Crystal record: Fe2Co2PtNi (P4/mmm)

The starting structure is that of CoFe (Pm-3m), with 1/3 of the Fe replaced by Pt and 1/3 of the Co replaced by Ni in one ordered arrangement.

Method
Quantum ESPRESSO relaxed the cell in PBE, with GBRV 1.5 ultrasoft PBE pseudopotentials, cutoffs of 45 Ry for the orbitals and 360 Ry for the density, and Gaussian smearing of 0.1 eV.

Computing times, on virtual CPUs of a shared server
Method | k-points | One run
PBE (Quantum ESPRESSO) | 12×12×4 | 3.1 min on 8 CPUs
One run is the wall time to compute the 6-atom cell from scratch, at fixed geometry with those k-points, plus any analysis of its bands, orbitals and charges, which differs between methods.

The density of states is a broadened average over interpolated bands, and can be 20% or more from the value at the Fermi level itself. The spins were started parallel, and another order may lie lower.

Properties
Property | PBE
Formation energy (eV/atom) | −0.022
Spin moment per atom (μB) | 1.72
Volume per atom (Å³) | 12.19
Density of states at E_F (states/eV per atom) | 0.89

It has no band gap in PBE, and the states at the Fermi level are mainly Co d, Fe d and Ni d. The machine-learned potential SevenNet-l3i5 has no result, as it relaxes the parent to another structure.

Stability
At 0 K, PBE in the program VASP finds no imaginary vibration at the zone centre.

Structure
data_Fe2Co2PtNi
_symmetry_space_group_name_H-M 'P4/mmm'
_symmetry_Int_Tables_number 123
_cell_length_a 2.883
_cell_length_b 2.883
_cell_length_c 8.801
_cell_angle_alpha 90
_cell_angle_beta 90
_cell_angle_gamma 90
loop_
_atom_site_label
_atom_site_fract_x
_atom_site_fract_y
_atom_site_fract_z
Fe1 0 0 0.3382
Co1 0.5 0.5 0.1948
Ni1 0.5 0.5 0.5
Pt1 0 0 0